HgCSe2 (R3m)

HgCSe2 was built from HgCS2 (R3m; itself made from GaSe by substitution) by replacing S by Se.

VASP relaxed the cell in rev-vdW-DF2, with PBE PAW potentials (C, Se, Hg), a 520 eV cutoff, Gaussian smearing of 0.1 eV.

Computing times, on virtual CPUs of a shared server
Method | k-points | One run
rev-vdW-DF2 (VASP) | 13×13×13 | 2.7 min on 1 CPU
One run is the wall time to compute the 4-atom cell from scratch, at fixed geometry with those k-points, plus any analysis of its bands, orbitals and charges, which differs between methods.

The cell's proportions changed by 24% as it relaxed. A machine-learned potential finds that this structure, once disturbed, distorts and gains at least 185 meV per atom. The density of states is a broadened average over interpolated bands, and can be 20% or more from the value at the Fermi level itself. The formation energy's elemental references include diamond-cubic C. The Fermi velocity is from interpolated bands, which at times puts it 10 to 20% too low.

Property | rev-vdW-DF2
Formation energy (eV/atom) | 0.886
Volume per atom (Å³) | 18.97
Density of states at E_F (states/eV per atom) | 0.26
Mean Fermi velocity (10⁵ m/s) | 3.6

It has no band gap in rev-vdW-DF2, and the states at the Fermi level are mainly Se p.

In rev-vdW-DF2 it is unstable against its elements.

The crystal is trigonal (R3m). Its primitive cell in fractional coordinates:
a, b, c = 3.53, 3.53, 7.319 Å; α, β, γ = 90°, 103.95°, 120°
C 0.1272 0.0636 0.1907
Se 0.5432 0.7716 0.3148
Se 0.076 0.538 0.614
Hg 0.9216 0.9608 0.8825